Relaxed structures: MoTe2

Biaxial strain was applied to a sheet of MoTe2 in its plane. Positive strain is tensile. Only the atoms relaxed in the strained cells.

A sheet of MoTe2, +1.5% biaxial strain in its plane, relaxed in PBE:
6
Lattice="6.4584 0 0 0 3.5223 0 0 0 17.1252" pbc="T T F"
Te 5.951 0.881 6.511
Te 2.771 2.642 7.109
Mo 5.293 2.642 8.463
Mo 1.165 0.881 8.663
Te 3.687 0.881 10.016
Te 0.507 2.642 10.614

A sheet of MoTe2, +3% biaxial strain in its plane, relaxed in PBE:
6
Lattice="6.5539 0 0 0 3.5743 0 0 0 17.1252" pbc="T T F"
Te 6.038 0.894 6.531
Te 2.806 2.681 7.133
Mo 5.371 2.681 8.461
Mo 1.183 0.894 8.664
Te 3.748 0.894 9.992
Te 0.515 2.681 10.595

A sheet of MoTe2, +6% biaxial strain in its plane, relaxed in PBE:
6
Lattice="6.7448 0 0 0 3.6784 0 0 0 17.1252" pbc="T T F"
Te 6.21 0.92 6.568
Te 2.866 2.759 7.19
Mo 5.53 2.759 8.465
Mo 1.215 0.92 8.661
Te 3.879 0.92 9.935
Te 0.535 2.759 10.557
